Orthorhombic Li2MnFeAs2O8 from first principles

This crystal was derived from LiMnAsO4 (Pnma) by replacing 50% of the Mn by Fe in an ordered pattern.

The geometry is from PBE (our DFT code, 420 eV cutoff) under symmetry constraints. Single-point runs followed with the hybrid HSE06 (VASP).

Computing times, on virtual CPUs of a shared Intel Xeon (Granite Rapids) server
Method | k-points | One run
PBE (our DFT code) | 2×3×4 | 92 s on 6 CPUs
r2SCAN (our DFT code) | 2×3×4 | 1.8 min on 8 CPUs
HSE06 (VASP) | 1×2×2 | not given
One run is the wall time to compute the 28-atom cell from scratch, at fixed geometry with those k-points, plus any analysis of its bands, orbitals and charges, which differs between methods.

The formation energy's elemental references include antiferromagnetic fcc Mn. Bulk Li2MnFeAs2O8 was computed with parallel spins. At its relaxed geometry under PBE, the lower of two antiparallel starts ends about 50 meV per magnetic atom lower, so the moment, gap and stability given are not the ground state's.

{"space_group": "Pmc21 (No. 26)", "abc_angstrom": [6.164, 4.951, 10.768], "angles": [90, 90, 90], "sites": [["Li", "4c", 0.2504, 0.252, 0.4962], ["O", "2a", 0, 0.4757, 0.4039], ["O", "2b", 0.5, 0.0336, 0.5931], ["O", "2b", 0.5, 0.5405, 0.4494], ["O", "2a", 0, 0.0405, 0.0542], ["O", "4c", 0.2166, 0.0248, 0.8336], ["O", "4c", 0.2825, 0.4583, 0.17], ["Fe", "2a", 0, 0.2649, 0.2205], ["Mn", "2b", 0.5, 0.2394, 0.7783], ["As", "2a", 0, 0.1801, 0.9074], ["As", "2b", 0.5, 0.3097, 0.0934]]}

Property | Method and value
Band gap (eV) | PBE gives 0.16, HSE06 gives 2.44
Formation energy (eV/atom) | PBE gives −1.470
Spin moment per atom (μB) | PBE gives 0.64, HSE06 gives 0.64
Volume per atom (Å³) | PBE gives 11.74

The PBE gap is so narrow that the bands may be crossed or inverted. In Quantum ESPRESSO, PBE gives a band gap of 0.00 eV.

At 0 K, the machine-learned potential CHGNet 0.3.0 finds it unstable, with imaginary vibration at the zone centre (down to 46i cm⁻¹).